Computed properties of HfSnSe3S (P1)

This crystal was modelled from HfSnS4 (Pc; itself made from HfO2 by substitution) by replacing 75% of the S by Se in an ordered pattern.

VASP relaxed the cell in PBEsol, with PBE PAW potentials (S, Se, Sn_d, Hf_pv), a 450 eV cutoff, Gaussian smearing of 0.02 eV. That geometry also served for the hybrid HSE06 (VASP). A copy was also relaxed with the machine-learned potential MACE-MPA-0.

Computing times, on virtual CPUs of a shared server
Method | k-points | One run
PBEsol (VASP) | 4×4×4 | 5.2 min on 1 CPU
HSE06 (VASP) | 3×2×2 | 8.9 min on 2 CPUs
MACE-MPA-0 | n/a | under 1 s on 1 CPU
One run is the wall time to compute the 12-atom cell from scratch, at fixed geometry with those k-points, plus any analysis of its bands, orbitals and charges, which differs between methods.

The formation energy's elemental references include the S8 molecule.

data_HfSnSe3S
_symmetry_space_group_name_H-M 'P1'
_symmetry_Int_Tables_number 1
_cell_length_a 6.112
_cell_length_b 6.592
_cell_length_c 6.606
_cell_angle_alpha 89.72
_cell_angle_beta 87.12
_cell_angle_gamma 89.55
loop_
_atom_site_label
_atom_site_fract_x
_atom_site_fract_y
_atom_site_fract_z
Se1 0.8905 0.6178 0.383
S1 0.8822 0.386 0.8855
Se2 0.6138 0.0591 0.5751
Se3 0.6286 0.9343 0.0741
Se4 0.4311 0.4637 0.9964
S2 0.4506 0.5261 0.4965
Se5 0.1176 0.1626 0.3146
Se6 0.1161 0.8476 0.8167
Sn1 0.244 0.7841 0.2047
Sn2 0.226 0.2297 0.7008
Hf1 0.7003 0.2897 0.2542
Hf2 0.6992 0.6994 0.7504

Method | Band gap (eV) | Formation energy (eV/atom) | Volume per atom (Å³) | Bulk modulus (GPa)
PBEsol | 0.00 | −0.756 | 22.15 | n/a
HSE06 | 0.33 | n/a | n/a | n/a
MACE-MPA-0 | n/a | −0.727 | 23.70 | 39

It has no band gap in PBEsol.

At 0 K, MACE-MPA-0 finds no imaginary vibration at the zone centre. Its PBEsol energy of mixing from HfSnS4 and HfSnSe4 in the Pc structure is +9 meV/atom.